Relaxed structures: Ti6RuCo3Cu2

In Ti6RuCo3Cu2, one Ru atom in 4 was replaced by Fe or Ag. All runs used one cell of 48 atoms, in which the atoms and the lattice relaxed.

Ti6RuCo3Cu2 (P4mm), spin-polarized, relaxed in r2SCAN (doubtful):
{"group": "P4mm", "cell": {"a": 3.029, "c": 18.171}, "sites": [["Co", "1b", 0.5, 0.5, 0.0808], ["Co", "1b", 0.5, 0.5, 0.5851], ["Co", "1b", 0.5, 0.5, 0.7495], ["Cu", "1b", 0.5, 0.5, 0.2508], ["Cu", "1b", 0.5, 0.5, 0.9155], ["Ru", "1b", 0.5, 0.5, 0.4185], ["Ti", "1a", 0, 0, 0.0005], ["Ti", "1a", 0, 0, 0.1638], ["Ti", "1a", 0, 0, 0.335], ["Ti", "1a", 0, 0, 0.504], ["Ti", "1a", 0, 0, 0.6667], ["Ti", "1a", 0, 0, 0.8298]]}

Ti6RuCo3Cu2 (P4mm), spin-polarized, relaxed in PBEsol:
{"group": "P4mm", "cell": {"a": 2.974, "c": 18.109}, "sites": [["Co", "1b", 0.5, 0.5, 0.0807], ["Co", "1b", 0.5, 0.5, 0.5872], ["Co", "1b", 0.5, 0.5, 0.7456], ["Cu", "1b", 0.5, 0.5, 0.2491], ["Cu", "1b", 0.5, 0.5, 0.9151], ["Ru", "1b", 0.5, 0.5, 0.4221], ["Ti", "1a", 0, 0, 0.0011], ["Ti", "1a", 0, 0, 0.1619], ["Ti", "1a", 0, 0, 0.3365], ["Ti", "1a", 0, 0, 0.5069], ["Ti", "1a", 0, 0, 0.667], ["Ti", "1a", 0, 0, 0.8268]]}

Fe substituting for Ru in Ti6RuCo3Cu2 (P4mm), 1 in 4, spin-polarized, relaxed in r2SCAN (doubtful):
{"group": "I4mm", "cell": {"a": 6.041, "c": 36.388}, "sites": [["Co", "2a", 0, 0, 0.2098], ["Co", "2a", 0, 0, 0.3756], ["Co", "2a", 0, 0, 0.4575], ["Co", "2a", 0, 0, 0.7089], ["Co", "2a", 0, 0, 0.8756], ["Co", "2a", 0, 0, 0.9578], ["Co", "4b", 0, 0.5, 0.2096], ["Co", "4b", 0, 0.5, 0.3756], ["Co", "4b", 0, 0.5, 0.4576], ["Cu", "2a", 0, 0, 0.1229], ["Cu", "2a", 0, 0, 0.2919], ["Cu", "2a", 0, 0, 0.6259], ["Cu", "2a", 0, 0, 0.7924], ["Cu", "4b", 0, 0.5, 0.1244], ["Cu", "4b", 0, 0.5, 0.2921], ["Fe", "2a", 0, 0, 0.5409], ["Ru", "2a", 0, 0, 0.0408], ["Ru", "4b", 0, 0.5, 0.0406], ["Ti", "8c", 0.2466, 0.2466, 0.5818], ["Ti", "8c", 0.2479, 0.2479, 0.4984], ["Ti", "8c", 0.2482, 0.2482, 0.168], ["Ti", "8c", 0.2494, 0.2494, 0.7496], ["Ti", "8c", 0.2496, 0.2496, 0.9169], ["Ti", "8c", 0.2497, 0.2497, 0.3353]]}

Fe substituting for Ru in Ti6RuCo3Cu2 (P4mm), 1 in 4, spin-polarized, relaxed in PBEsol:
{"group": "I4mm", "cell": {"a": 5.918, "c": 36.37}, "sites": [["Co", "2a", 0, 0, 0.214], ["Co", "2a", 0, 0, 0.3793], ["Co", "2a", 0, 0, 0.4571], ["Co", "2a", 0, 0, 0.7046], ["Co", "2a", 0, 0, 0.8762], ["Co", "2a", 0, 0, 0.9568], ["Co", "4b", 0, 0.5, 0.2096], ["Co", "4b", 0, 0.5, 0.3777], ["Co", "4b", 0, 0.5, 0.4567], ["Cu", "2a", 0, 0, 0.1206], ["Cu", "2a", 0, 0, 0.2896], ["Cu", "2a", 0, 0, 0.6292], ["Cu", "2a", 0, 0, 0.7964], ["Cu", "4b", 0, 0.5, 0.1247], ["Cu", "4b", 0, 0.5, 0.2925], ["Fe", "2a", 0, 0, 0.5374], ["Ru", "2a", 0, 0, 0.0394], ["Ru", "4b", 0, 0.5, 0.0388], ["Ti", "8c", 0.243, 0.243, 0.5809], ["Ti", "8c", 0.245, 0.245, 0.1687], ["Ti", "8c", 0.2458, 0.2458, 0.7493], ["Ti", "8c", 0.2459, 0.2459, 0.3369], ["Ti", "8c", 0.2482, 0.2482, 0.497], ["Ti", "8c", 0.2492, 0.2492, 0.917]]}

Ag substituting for Ru in Ti6RuCo3Cu2 (P4mm), 1 in 4, spin-polarized, relaxed in r2SCAN (doubtful):
{"group": "I4mm", "cell": {"a": 6.06, "c": 36.555}, "sites": [["Ag", "2a", 0, 0, 0.5405], ["Co", "2a", 0, 0, 0.2093], ["Co", "2a", 0, 0, 0.3746], ["Co", "2a", 0, 0, 0.4563], ["Co", "2a", 0, 0, 0.7102], ["Co", "2a", 0, 0, 0.8749], ["Co", "2a", 0, 0, 0.9559], ["Co", "4b", 0, 0.5, 0.2099], ["Co", "4b", 0, 0.5, 0.3746], ["Co", "4b", 0, 0.5, 0.4564], ["Cu", "2a", 0, 0, 0.1298], ["Cu", "2a", 0, 0, 0.2927], ["Cu", "2a", 0, 0, 0.6244], ["Cu", "2a", 0, 0, 0.7919], ["Cu", "4b", 0, 0.5, 0.1262], ["Cu", "4b", 0, 0.5, 0.2923], ["Ru", "2a", 0, 0, 0.04], ["Ru", "4b", 0, 0.5, 0.0405], ["Ti", "8c", 0.2418, 0.2418, 0.0837], ["Ti", "8c", 0.2458, 0.2458, 0.9967], ["Ti", "8c", 0.2474, 0.2474, 0.669], ["Ti", "8c", 0.2492, 0.2492, 0.2501], ["Ti", "8c", 0.2495, 0.2495, 0.4157], ["Ti", "8c", 0.2496, 0.2496, 0.8347]]}

Ag substituting for Ru in Ti6RuCo3Cu2 (P4mm), 1 in 4, spin-polarized, relaxed in PBEsol:
{"group": "I4mm", "cell": {"a": 5.934, "c": 36.622}, "sites": [["Ag", "2a", 0, 0, 0.542], ["Co", "2a", 0, 0, 0.206], ["Co", "2a", 0, 0, 0.3743], ["Co", "2a", 0, 0, 0.4539], ["Co", "2a", 0, 0, 0.7135], ["Co", "2a", 0, 0, 0.8783], ["Co", "2a", 0, 0, 0.9555], ["Co", "4b", 0, 0.5, 0.2103], ["Co", "4b", 0, 0.5, 0.3768], ["Co", "4b", 0, 0.5, 0.4552], ["Cu", "2a", 0, 0, 0.1319], ["Cu", "2a", 0, 0, 0.2964], ["Cu", "2a", 0, 0, 0.622], ["Cu", "2a", 0, 0, 0.7896], ["Cu", "4b", 0, 0.5, 0.1272], ["Cu", "4b", 0, 0.5, 0.2924], ["Ru", "2a", 0, 0, 0.0372], ["Ru", "4b", 0, 0.5, 0.0383], ["Ti", "8c", 0.2382, 0.2382, 0.0831], ["Ti", "8c", 0.2449, 0.2449, 0.67], ["Ti", "8c", 0.2457, 0.2457, 0.2497], ["Ti", "8c", 0.2463, 0.2463, 0.8364], ["Ti", "8c", 0.2486, 0.2486, 0.995], ["Ti", "8c", 0.2493, 0.2493, 0.4156]]}
